Relaxed structures: Sc2MnCuSi4

Biaxial strain was applied to Sc2MnCuSi4 in the (001) plane. Positive strain is tensile. Indices refer to the conventional cell of the ordered crystal (Amm2). The atoms and the rest of the lattice relaxed, so that the only stress is the imposed one.

Sc2MnCuSi4 (Amm2), relaxed in r2SCAN (VASP):
{"group": "Amm2", "cell": {"a": 6.175, "b": 3.924, "c": 9.512}, "sites": [["Cu", "2b", 0.5, 0, 0.8659], ["Mn", "2a", 0, 0, 0.279], ["Sc", "2a", 0, 0, 0.9988], ["Sc", "2b", 0.5, 0, 0.1492], ["Si", "4c", 0.1905, 0, 0.7078], ["Si", "4c", 0.3005, 0, 0.4433]]}

Sc2MnCuSi4 (Amm2), relaxed in BEEF-vdW (VASP):
{"group": "Amm2", "cell": {"a": 6.176, "b": 3.945, "c": 9.56}, "sites": [["Cu", "2b", 0.5, 0, 0.8657], ["Mn", "2a", 0, 0, 0.2798], ["Sc", "2a", 0, 0, 0.998], ["Sc", "2b", 0.5, 0, 0.1496], ["Si", "4c", 0.1913, 0, 0.7048], ["Si", "4c", 0.2991, 0, 0.4462]]}

Sc2MnCuSi4 (Amm2), -2.4% biaxial strain in the (001) plane, relaxed in r2SCAN (VASP):
{"group": "Amm2", "cell": {"a": 6.028, "b": 3.829, "c": 9.664}, "sites": [["Cu", "2b", 0.5, 0, 0.8652], ["Mn", "2a", 0, 0, 0.2793], ["Sc", "2a", 0, 0, 0.0007], ["Sc", "2b", 0.5, 0, 0.1464], ["Si", "4c", 0.1923, 0, 0.7069], ["Si", "4c", 0.2995, 0, 0.4448]]}

Sc2MnCuSi4 (Amm2), -2.4% biaxial strain in the (001) plane, relaxed in PBEsol (VASP):
{"group": "Amm2", "cell": {"a": 6.012, "b": 3.807, "c": 9.592}, "sites": [["Cu", "2b", 0.5, 0, 0.8657], ["Mn", "2a", 0, 0, 0.2804], ["Sc", "2a", 0, 0, 0.0003], ["Sc", "2b", 0.5, 0, 0.1467], ["Si", "4c", 0.1935, 0, 0.7063], ["Si", "4c", 0.2982, 0, 0.4448]]}

Sc2MnCuSi4 (Amm2), -2.4% biaxial strain in the (001) plane, relaxed in BEEF-vdW (VASP):
{"group": "Amm2", "cell": {"a": 6.027, "b": 3.85, "c": 9.73}, "sites": [["Cu", "2b", 0.5, 0, 0.8641], ["Mn", "2a", 0, 0, 0.2811], ["Sc", "2a", 0, 0, 0.0005], ["Sc", "2b", 0.5, 0, 0.1461], ["Si", "4c", 0.193, 0, 0.7034], ["Si", "4c", 0.2983, 0, 0.4483]]}

Sc2MnCuSi4 (Amm2), -1.2% biaxial strain in the (001) plane, relaxed in r2SCAN (VASP):
{"group": "Amm2", "cell": {"a": 6.102, "b": 3.877, "c": 9.581}, "sites": [["Cu", "2b", 0.5, 0, 0.8656], ["Mn", "2a", 0, 0, 0.2791], ["Sc", "2a", 0, 0, 0.9995], ["Sc", "2b", 0.5, 0, 0.1479], ["Si", "4c", 0.1914, 0, 0.7075], ["Si", "4c", 0.3001, 0, 0.444]]}

Sc2MnCuSi4 (Amm2), -1.2% biaxial strain in the (001) plane, relaxed in PBEsol (VASP):
{"group": "Amm2", "cell": {"a": 6.086, "b": 3.853, "c": 9.51}, "sites": [["Cu", "2b", 0.5, 0, 0.8664], ["Mn", "2a", 0, 0, 0.2799], ["Sc", "2a", 0, 0, 0.9992], ["Sc", "2b", 0.5, 0, 0.1482], ["Si", "4c", 0.1927, 0, 0.7069], ["Si", "4c", 0.2986, 0, 0.4438]]}

Sc2MnCuSi4 (Amm2), -1.2% biaxial strain in the (001) plane, relaxed in BEEF-vdW (VASP):
{"group": "Amm2", "cell": {"a": 6.101, "b": 3.898, "c": 9.636}, "sites": [["Cu", "2b", 0.5, 0, 0.8653], ["Mn", "2a", 0, 0, 0.2802], ["Sc", "2a", 0, 0, 0.9989], ["Sc", "2b", 0.5, 0, 0.1481], ["Si", "4c", 0.1921, 0, 0.7042], ["Si", "4c", 0.2987, 0, 0.4471]]}

Sc2MnCuSi4 (Amm2), +1.2% biaxial strain in the (001) plane, relaxed in r2SCAN (VASP):
{"group": "Amm2", "cell": {"a": 6.25, "b": 3.971, "c": 9.45}, "sites": [["Cu", "2b", 0.5, 0, 0.8658], ["Mn", "2a", 0, 0, 0.2791], ["Sc", "2a", 0, 0, 0.9983], ["Sc", "2b", 0.5, 0, 0.1502], ["Si", "4c", 0.1897, 0, 0.708], ["Si", "4c", 0.3008, 0, 0.4428]]}

Sc2MnCuSi4 (Amm2), +1.2% biaxial strain in the (001) plane, relaxed in PBEsol (VASP):
{"group": "Amm2", "cell": {"a": 6.234, "b": 3.947, "c": 9.376}, "sites": [["Cu", "2b", 0.5, 0, 0.8664], ["Mn", "2a", 0, 0, 0.2797], ["Sc", "2a", 0, 0, 0.9981], ["Sc", "2b", 0.5, 0, 0.1504], ["Si", "4c", 0.1909, 0, 0.7078], ["Si", "4c", 0.2994, 0, 0.4425]]}

Sc2MnCuSi4 (Amm2), +1.2% biaxial strain in the (001) plane, relaxed in BEEF-vdW (VASP):
{"group": "Amm2", "cell": {"a": 6.249, "b": 3.992, "c": 9.495}, "sites": [["Cu", "2b", 0.5, 0, 0.8659], ["Mn", "2a", 0, 0, 0.2797], ["Sc", "2a", 0, 0, 0.9975], ["Sc", "2b", 0.5, 0, 0.1508], ["Si", "4c", 0.1904, 0, 0.7052], ["Si", "4c", 0.2994, 0, 0.4454]]}

Sc2MnCuSi4 (Amm2), +2.4% biaxial strain in the (001) plane, relaxed in r2SCAN (VASP):
{"group": "Amm2", "cell": {"a": 6.324, "b": 4.018, "c": 9.394}, "sites": [["Cu", "2b", 0.5, 0, 0.8656], ["Mn", "2a", 0, 0, 0.2793], ["Sc", "2a", 0, 0, 0.998], ["Sc", "2b", 0.5, 0, 0.1511], ["Si", "4c", 0.1889, 0, 0.7082], ["Si", "4c", 0.3009, 0, 0.4424]]}

Sc2MnCuSi4 (Amm2), +2.4% biaxial strain in the (001) plane, relaxed in PBEsol (VASP):
{"group": "Amm2", "cell": {"a": 6.308, "b": 3.994, "c": 9.318}, "sites": [["Cu", "2b", 0.5, 0, 0.8662], ["Mn", "2a", 0, 0, 0.2798], ["Sc", "2a", 0, 0, 0.9978], ["Sc", "2b", 0.5, 0, 0.1513], ["Si", "4c", 0.19, 0, 0.7081], ["Si", "4c", 0.2995, 0, 0.442]]}

Sc2MnCuSi4 (Amm2), +2.4% biaxial strain in the (001) plane, relaxed in BEEF-vdW (VASP):
{"group": "Amm2", "cell": {"a": 6.324, "b": 4.04, "c": 9.436}, "sites": [["Cu", "2b", 0.5, 0, 0.8658], ["Mn", "2a", 0, 0, 0.2797], ["Sc", "2a", 0, 0, 0.9971], ["Sc", "2b", 0.5, 0, 0.1518], ["Si", "4c", 0.1896, 0, 0.7055], ["Si", "4c", 0.2996, 0, 0.4448]]}

Sc2MnCuSi4 (Amm2), +2.4% biaxial strain in the (001) plane, other dimensions held, relaxed in r2SCAN (VASP):
{"group": "Amm2", "cell": {"a": 6.324, "b": 4.018, "c": 9.512}, "sites": [["Cu", "2b", 0.5, 0, 0.8658], ["Mn", "2a", 0, 0, 0.2789], ["Sc", "2a", 0, 0, 0.9982], ["Sc", "2b", 0.5, 0, 0.1507], ["Si", "4c", 0.1888, 0, 0.7085], ["Si", "4c", 0.3008, 0, 0.4423]]}

Sc2MnCuSi4 (Amm2), +2.4% biaxial strain in the (001) plane, other dimensions held, relaxed in PBEsol (VASP):
{"group": "Amm2", "cell": {"a": 6.308, "b": 3.994, "c": 9.439}, "sites": [["Cu", "2b", 0.5, 0, 0.8665], ["Mn", "2a", 0, 0, 0.2795], ["Sc", "2a", 0, 0, 0.998], ["Sc", "2b", 0.5, 0, 0.1508], ["Si", "4c", 0.19, 0, 0.7083], ["Si", "4c", 0.2993, 0, 0.4419]]}

Sc2MnCuSi4 (Amm2), +2.4% biaxial strain in the (001) plane, other dimensions held, relaxed in BEEF-vdW (VASP):
{"group": "Amm2", "cell": {"a": 6.324, "b": 4.04, "c": 9.562}, "sites": [["Cu", "2b", 0.5, 0, 0.8659], ["Mn", "2a", 0, 0, 0.2794], ["Sc", "2a", 0, 0, 0.9973], ["Sc", "2b", 0.5, 0, 0.1512], ["Si", "4c", 0.1896, 0, 0.7055], ["Si", "4c", 0.2993, 0, 0.4451]]}
